Relaxed structures: Ag

The crystal structure of Ag was changed from fcc to hcp, P63/mmc or bcc. The composition was held, and the atoms and the lattice relaxed within each structure's symmetry.

Ag (Im-3m), unstable to distortion according to a learned potential, relaxed in PBE+D3(BJ) (VASP):
{"group": "Im-3m", "cell": {"a": 3.238}, "sites": [["Ag", "2a", 0, 0, 0]]}
